Relaxed structures: MgZnSe2

The amount of N in MgZnSe2 was varied, by putting it in place of one Se atom (site 3 of 4) in cells of 32, 16 and 8 atoms. In each cell the atoms and the lattice relaxed.

N substituting for Se (site 3 of 4) in MgZnSe2 (Cm), 6.25% N, relaxed in PBEsol (VASP):
32
Lattice="0 -7.9985 0 3.3261 3.9992 -6.2029 11.6488 -3.9992 6.262" pbc="T T T"
Zn 2.823 -2.035 -5.156
Zn 2.823 2.035 -5.156
Se 4.995 -2.091 -4.022
Se 4.995 2.091 -4.022
Mg 5.136 0 -2.583
Mg 5.534 -3.999 -2.298
Mg 1.184 -3.999 -2.035
Mg 1.145 0 -2.008
Mg 8.371 -5.655 -1.889
Mg 8.371 -2.344 -1.889
N 7.32 -3.999 -1.375
Se 7.362 0 -1.385
Se 10.725 -5.964 -0.795
Se 3.415 -3.999 -0.798
Se 10.725 -2.034 -0.795
Se 3.356 0 -0.762
Zn 10.937 -7.998 0.534
Zn 7.022 -3.999 0.528
Zn 3.556 -5.985 0.626
Zn 11.05 -3.999 0.618
Zn 3.556 -2.013 0.626
Zn 6.867 -7.998 0.977
Se 13.125 -7.998 1.682
Se 5.73 -5.947 1.715
Se 13.229 -3.999 1.73
Se 5.73 -2.052 1.715
Se 9.054 -3.999 2.027
Se 9.068 -7.998 2.096
Mg 9.203 -10.02 3.623
Mg 9.203 -5.976 3.623
Se 11.419 -9.987 4.898
Se 11.419 -6.01 4.898

N substituting for Se (site 3 of 4) in MgZnSe2 (Cm), 12.5% N, relaxed in PBEsol (VASP):
16
Lattice="7.3721 1.9725 0.0376 4.1089 -1.9896 6.0646 0.0246 -7.9804 -0.0236" pbc="T T T"
Zn 3.473 -2.01 0.534
Zn 3.521 -5.992 0.564
Zn 6.936 -4.024 0.563
Zn 6.807 0.003 1.024
Se 5.654 -2.062 1.637
Se 5.673 -5.946 1.661
Se 1.584 -6.081 2.027
Se 1.626 -1.895 2.115
Mg 9.12 -2.047 3.514
Mg 9.553 -5.977 3.8
Mg 5.022 -6.324 4.207
Mg 4.944 -1.658 4.188
N 3.964 -7.97 4.69
Se 3.98 -4.007 4.68
Se 7.399 -6.005 5.234
Se 7.293 -1.975 5.268

N substituting for Se (site 3 of 4) in MgZnSe2 (Cm), 25% N, relaxed in PBEsol (VASP):
8
Lattice="0 3.421 0 -3.4157 0 6.2626 7.5458 -1.7105 -0.0465" pbc="T T T"
Zn 6.984 0 0.484
Zn 3.594 1.711 0.633
Se 5.702 1.711 1.779
Se 1.611 1.711 1.999
Mg 2.186 0 3.904
Mg 4.897 1.711 4.446
N 3.915 0 4.887
Se -0.073 0 5.163
